Relaxed structures: Ag2CuAl2

One point defect at a time was put into Ag2CuAl2: Ag-on-Al antisite (next to 2 Ag, 6 Al and 4 Cu); Al-on-Cu antisite; Cu-on-Ag antisite (next to 6 Ag, 2 Al and 4 Cu). The perfect cell has 35 atoms. Its lattice was held, and the atoms relaxed.

Ag2CuAl2 (Imm2), relaxed in PBEsol:
{"group": "Imm2", "cell": {"a": 2.94, "b": 3.755, "c": 13.695}, "sites": [["Ag", "2a", 0, 0, 0.2066], ["Ag", "2a", 0, 0, 0.5947], ["Al", "2a", 0, 0, 0.409], ["Al", "2a", 0, 0, 0.801], ["Cu", "2a", 0, 0, 0.9887]]}

A neutral Ag-on-Al antisite (next to 2 Ag, 6 Al and 4 Cu) in Ag2CuAl2 (Imm2), 35-atom cell, relaxed in r2SCAN:
35
Lattice="-2.9326 7.5483 0 -4.3989 -1.8871 -6.933 -4.3989 -1.8871 6.933" pbc="T T T"
Cu -4.399 -1.887 -6.76
Al -5.871 0.004 -5.654
Al -5.86 3.77 -5.654
Al -4.399 -1.887 -4.201
Al -7.342 1.895 -4.204
Al -4.389 1.88 -4.204
Ag -5.866 0.01 -2.885
Ag -2.914 0.007 -2.873
Ag -8.817 3.767 -2.873
Ag -5.865 3.765 -2.885
Ag -7.305 -1.853 -1.298
Ag -4.399 -1.887 -1.34
Ag -7.341 1.898 -1.324
Ag -4.39 1.876 -1.324
Ag -4.426 5.627 -1.298
Cu -2.856 0.037 0.137
Cu -5.919 0.054 0.142
Cu -8.874 3.737 0.137
Cu -5.811 3.72 0.142
Cu -8.794 0.004 0.185
Cu -2.936 3.771 0.185
Al -7.328 -1.883 1.257
Al -7.342 1.908 1.253
Al -4.388 1.867 1.253
Al -4.402 5.657 1.257
Ag -4.399 -1.887 1.368
Al -5.858 0.004 2.739
Al -2.939 -0.016 2.741
Al -8.791 3.79 2.741
Al -5.873 3.77 2.739
Ag -7.34 1.888 4.047
Ag -4.39 1.886 4.047
Ag -4.399 -1.887 4.2
Ag -5.861 0.049 5.636
Ag -5.869 3.725 5.636

A neutral Ag-on-Al antisite (next to 2 Ag, 6 Al and 4 Cu) in Ag2CuAl2 (Imm2), 35-atom cell, relaxed in PBEsol:
35
Lattice="-2.9395 7.5106 0 -4.4093 -1.8777 -6.8477 -4.4093 -1.8777 6.8477" pbc="T T T"
Cu -4.409 -1.878 -6.691
Al -5.887 -0.002 -5.59
Al -5.871 3.757 -5.59
Al -4.409 -1.878 -4.121
Al -7.361 1.888 -4.13
Al -4.397 1.867 -4.13
Ag -5.88 0.008 -2.845
Ag -2.923 0.006 -2.828
Ag -8.836 3.75 -2.828
Ag -5.878 3.747 -2.845
Ag -4.409 -1.878 -1.328
Ag -7.323 -1.843 -1.291
Ag -7.356 1.881 -1.317
Ag -4.402 1.874 -1.317
Ag -4.435 5.598 -1.291
Cu -5.914 0.046 0.119
Cu -2.884 0.035 0.115
Cu -8.874 3.72 0.115
Cu -5.844 3.71 0.119
Cu -8.814 0.001 0.166
Cu -2.944 3.754 0.166
Al -7.332 -1.877 1.236
Al -7.349 1.888 1.233
Al -4.409 1.867 1.233
Al -4.427 5.632 1.236
Ag -4.409 -1.878 1.359
Al -5.861 -0.008 2.727
Al -2.959 -0.021 2.727
Al -8.799 3.776 2.727
Al -5.897 3.763 2.727
Ag -7.355 1.878 4.002
Ag -4.404 1.878 4.002
Ag -4.409 -1.878 4.166
Ag -5.879 0.048 5.56
Ag -5.879 3.707 5.56

A neutral Al-on-Cu antisite in Ag2CuAl2 (Imm2), 35-atom cell, relaxed in r2SCAN:
35
Lattice="-2.9326 7.5483 0 -4.3989 -1.8871 -6.933 -4.3989 -1.8871 6.933" pbc="T T T"
Al -5.894 0.065 -5.641
Al -5.836 3.709 -5.641
Al -4.399 -1.887 -4.222
Al -7.346 1.893 -4.172
Al -4.384 1.881 -4.172
Ag -5.854 0.002 -2.879
Ag -2.928 -0.005 -2.872
Ag -8.802 3.779 -2.872
Ag -5.876 3.772 -2.879
Ag -7.314 -1.851 -1.307
Ag -4.399 -1.887 -1.3
Ag -7.332 1.892 -1.302
Ag -4.398 1.882 -1.302
Ag -4.416 5.625 -1.307
Cu -8.768 0.005 0.194
Cu -5.853 0.014 0.184
Cu -2.902 -0.001 0.189
Cu -8.828 3.775 0.189
Cu -5.877 3.76 0.184
Cu -2.962 3.769 0.194
Al -4.399 -1.887 1.268
Al -7.29 -1.833 1.292
Al -7.332 1.886 1.269
Al -4.398 1.888 1.269
Al -4.44 5.607 1.292
Al -2.913 0.006 2.735
Al -8.817 3.768 2.735
Al -5.842 0.018 2.754
Al -5.889 3.756 2.754
Ag -4.399 -1.887 4.046
Ag -7.344 1.885 4.049
Ag -4.387 1.889 4.049
Ag -5.875 0.04 5.63
Ag -5.856 3.734 5.63
Al -4.399 -1.887 6.892

A neutral Al-on-Cu antisite in Ag2CuAl2 (Imm2), 35-atom cell, relaxed in PBEsol:
35
Lattice="-2.9395 7.5106 0 -4.4093 -1.8777 -6.8477 -4.4093 -1.8777 6.8477" pbc="T T T"
Al -5.911 0.072 -5.573
Al -5.847 3.683 -5.573
Al -4.409 -1.878 -4.145
Al -7.364 1.883 -4.096
Al -4.394 1.873 -4.096
Ag -5.867 0.003 -2.836
Ag -2.933 -0.003 -2.827
Ag -8.825 3.758 -2.827
Ag -5.891 3.753 -2.836
Ag -4.409 -1.878 -1.295
Ag -7.331 -1.845 -1.297
Ag -7.35 1.882 -1.294
Ag -4.408 1.874 -1.294
Ag -4.427 5.6 -1.297
Cu -8.787 0.002 0.173
Cu -5.865 0.016 0.163
Cu -2.913 -0.001 0.168
Cu -5.893 3.739 0.163
Cu -8.845 3.756 0.168
Cu -2.971 3.754 0.173
Al -4.409 -1.878 1.244
Al -7.351 1.877 1.25
Al -4.408 1.878 1.25
Al -7.303 -1.818 1.275
Al -4.455 5.573 1.275
Al -5.859 0.022 2.741
Al -2.918 0.007 2.719
Al -8.84 3.749 2.719
Al -5.899 3.734 2.741
Ag -4.409 -1.878 3.992
Ag -7.361 1.879 4.008
Ag -4.397 1.877 4.008
Ag -5.889 0.038 5.556
Ag -5.869 3.718 5.556
Al -4.409 -1.878 6.787

A neutral Cu-on-Ag antisite (next to 6 Ag, 2 Al and 4 Cu) in Ag2CuAl2 (Imm2), 35-atom cell, relaxed in r2SCAN:
35
Lattice="-2.9326 7.5483 0 -4.3989 -1.8871 -6.933 -4.3989 -1.8871 6.933" pbc="T T T"
Cu -4.449 -1.857 -6.794
Al -5.865 0 -5.739
Al -5.876 3.788 -5.673
Al -4.391 -1.865 -4.203
Al -7.339 1.865 -4.203
Al -4.408 1.878 -4.214
Ag -5.865 0 -2.881
Ag -8.796 3.788 -2.881
Ag -5.867 3.76 -2.881
Ag -2.905 0.036 -2.83
Ag -7.357 -1.882 -1.292
Ag -4.4 -1.88 -1.306
Ag -7.331 1.88 -1.306
Ag -4.373 1.882 -1.292
Ag -4.398 5.628 -1.312
Cu -8.851 -0.025 0.135
Cu -2.879 0.025 0.135
Cu -2.883 3.744 0.139
Cu -5.865 0 0.187
Cu -8.781 3.78 0.184
Cu -5.882 3.769 0.184
Al -7.323 -1.887 1.274
Al -4.391 -1.871 1.272
Al -7.34 1.871 1.272
Al -4.408 1.887 1.274
Al -4.388 5.647 1.26
Al -2.924 0.009 2.72
Al -5.865 0 2.77
Al -8.786 3.771 2.754
Al -5.877 3.777 2.754
Ag -4.426 -1.841 4.099
Ag -7.304 1.841 4.099
Ag -4.427 1.851 4.103
Cu -5.865 0 5.64
Ag -5.866 3.807 5.621

A neutral Cu-on-Ag antisite (next to 6 Ag, 2 Al and 4 Cu) in Ag2CuAl2 (Imm2), 35-atom cell, relaxed in PBEsol:
35
Lattice="-2.9395 7.5106 0 -4.4093 -1.8777 -6.8477 -4.4093 -1.8777 6.8477" pbc="T T T"
Cu -4.46 -1.848 -6.727
Al -5.879 0 -5.672
Al -5.889 3.77 -5.605
Al -4.402 -1.857 -4.126
Al -7.356 1.857 -4.126
Al -4.418 1.868 -4.135
Ag -5.879 0 -2.835
Ag -2.91 0.035 -2.789
Ag -5.881 3.743 -2.836
Ag -8.817 3.768 -2.836
Ag -7.368 -1.874 -1.285
Ag -4.406 -1.869 -1.298
Ag -7.353 1.869 -1.298
Ag -4.39 1.874 -1.285
Ag -4.406 5.6 -1.302
Cu -8.872 -0.025 0.117
Cu -2.886 0.025 0.117
Cu -2.889 3.725 0.121
Cu -5.879 0 0.163
Cu -5.896 3.749 0.161
Cu -8.801 3.762 0.161
Al -4.399 5.618 1.242
Al -7.342 -1.878 1.253
Al -4.401 -1.861 1.25
Al -7.357 1.861 1.25
Al -4.416 1.878 1.253
Al -2.931 0.01 2.713
Al -8.806 3.753 2.741
Al -5.892 3.758 2.741
Al -5.879 0 2.755
Ag -4.437 -1.834 4.055
Ag -7.321 1.834 4.055
Ag -4.439 1.843 4.059
Ag -5.882 3.788 5.546
Cu -5.879 0 5.554
